Crystal record: Tb4SmMn2Bi (I4/mcm)

The starting structure is that of Tb5Ni2Bi (I4/mcm), with the Tb on one of its sites replaced by Sm, and Ni replaced by Mn.

VASP relaxed the atoms and the lattice in PBE, with PBE PAW potentials (Mn_pv, Sm_3, Tb_3, Bi), a 520 eV cutoff, Gaussian smearing of 0.1 eV and 5×5×5 k-points along the computed cell's own vectors. The spins are collinear and spin–orbit coupling is left out, so no moment has an orbital part. An atom's moment is the part within a sphere round it, so the atoms' moments needn't add up to the cell's. In a test, such moments on V to Ni lay typically 0.2 to 0.4 μB from measured ordered moments. In a test, a search of spin orders like the one below ended with antiparallel spins for three in four known antiferromagnets, and with parallel ones for seven in eight ferromagnets.

Computing times, on virtual CPUs of a shared server
Method | k-points | Work | Runs | Total CPU time
PBE (VASP) | 5×5×5 | 1 cell of 16 atoms, relaxed | 5 | 5.3 h
A total includes any relaxation, mostly from another method's geometry, and further runs for band edges, spin states, other properties or references, whose cells and meshes can differ.

The 4f electrons of Sm are frozen in the core, as in Sm³⁺, so no computed moment includes theirs. By Hund's rules the free ion has 0.71 μB, from spin and orbit together, and a crystal's field can lower that. The 4f electrons of Tb are frozen in the core, as in Tb³⁺, so no computed moment includes theirs. By Hund's rules the free ion has 9 μB, from spin and orbit together, and a crystal's field can lower that. The PBE formation energy is against the pure elements, each relaxed by the same method, and has no fitted corrections. In a test on known compounds, such values lay typically 0.05 eV per atom from measured enthalpies, and over 0.18 in one case of ten. It doesn't show whether the crystal is stable against other compounds.

The crystal is tetragonal (I4/mcm). Its 16-atom cell in JSON:
{"lattice_angstrom": [[-3.9171, 3.9171, 6.9646], [3.9171, -3.9171, 6.9646], [3.9171, 3.9171, -6.9646]], "species": ["Mn", "Mn", "Mn", "Mn", "Sm", "Sm", "Tb", "Tb", "Tb", "Tb", "Tb", "Tb", "Tb", "Tb", "Bi", "Bi"], "fractional": [[0.1239, 0.6239, 0.7478], [0.8761, 0.3761, 0.2522], [0.6239, 0.8761, 0.5], [0.3761, 0.1239, 0.5], [0.0, 0.0, 0.0], [0.5, 0.5, 0.0], [0.8007, 0.3007, 0.8198], [0.1993, 0.6993, 0.1802], [0.4809, 0.9809, 0.1802], [0.3007, 0.4809, 0.5], [0.0191, 0.1993, 0.5], [0.5191, 0.0191, 0.8198], [0.6993, 0.5191, 0.5], [0.9809, 0.8007, 0.5], [0.25, 0.25, 0.0], [0.75, 0.75, 0.0]]}

Spin moments in μB, without the 4f electrons of Sm and Tb, in the same order of atoms:
PBE: 3.04 3.04 3.04 3.04 −0.33 −0.33 −0.24 −0.24 −0.24 −0.24 −0.24 −0.24 −0.24 −0.24 0.06 0.06

Property | Method and value
Net spin moment of the 16-atom cell, without the 4f electrons of Sm and Tb | PBE gives 8.97 μB
Formation energy | PBE gives −0.138 eV/atom
Volume | PBE gives 26.72 Å³ per atom

In PBE the state given has parallel spins, and no gap or one of under 0.1 eV. Its spins started with sizes of 4 μB on Mn. The crystal was first relaxed from a start with parallel spins, and two other patterns of signs were then tried at that geometry. The first state is the one given. The nearest other had antiparallel spins that cancel, and lay 93 meV per atom of Mn above it. An order that wasn't tried may lie lower. The relaxation kept the symmetry of the atoms and their starting spins. Any distortions of under 0.02 Å were then averaged out.